Magnetic moments of Mo6Ni11C5 (C2/m)

The starting structure is that of Mo6Fe11C5 (C2/m), with Fe replaced by Ni.

VASP relaxed the atoms and the lattice in PBE, with PBE PAW potentials (C, Ni_pv, Mo_pv), a 520 eV cutoff, Gaussian smearing of 0.1 eV and 5×5×5 k-points along the computed cell's own vectors. The spins are collinear and spin–orbit coupling is left out, so no moment has an orbital part. An atom's moment is the part within a sphere round it, so the atoms' moments needn't add up to the cell's.

Computing times, on virtual CPUs of a shared Intel Xeon server
Method | k-points | Work | Runs | Total CPU time
PBE (VASP) | 5×5×5 | 1 cell of 22 atoms, relaxed | 5 | 11 h
A total includes any relaxation, mostly from another method's geometry, and further runs for band edges, spin states, other properties or references, whose cells and meshes can differ.

The PBE formation energy is against the pure elements, each relaxed by the same method, and has no fitted corrections. In a test on known compounds, such values lay typically 0.05 eV per atom from measured enthalpies, and over 0.18 in one case of ten. It doesn't show whether the crystal is stable against other compounds.

The crystal is monoclinic, C2/m (No. 12), with a = 10.968 Å, b = 7.656 Å, c = 6.536 Å, β = 120.8°. These and the sites are of the conventional cell, and the computed one has 22 atoms.

Element | Site | Position | Spin moment in PBE (μB)
C | 8j | 0.3019, 0.2544, 0.2997 | 0.00
C | 2a | 0, 0, 0 | 0.00
Ni | 8j | 0.1407, 0.3323, 0.3769 | 0.00
Ni | 4i | 0.7687, 0, 0.2072 | 0.00
Ni | 4i | 0.1356, 0, 0.3306 | 0.00
Ni | 4h | 0, 0.1663, 1/2 | 0.00
Ni | 2b | 0, 1/2, 0 | 0.00
Mo | 8j | 0.3843, 0.2995, 0.0310 | 0.00
Mo | 4i | 0.3820, 0, 0.2809 | 0.00

Property | Method and value
Net spin moment of the 22-atom cell | PBE gives 0.00 μB
Formation energy | PBE gives 0.009 eV/atom
Volume | PBE gives 10.71 Å³ per atom

In PBE the state given has no atom with a moment of 0.1 μB or more, and no gap or one of under 0.1 eV. Its spins started with sizes of 1.5 μB on Ni. The crystal was first relaxed from a start with parallel spins, and two other patterns of signs were then tried at that geometry. Both ended with much the same moments as the first. An order that wasn't tried may lie lower. The relaxation kept the symmetry of the atoms and their starting spins. Any distortions of under 0.02 Å were then averaged out.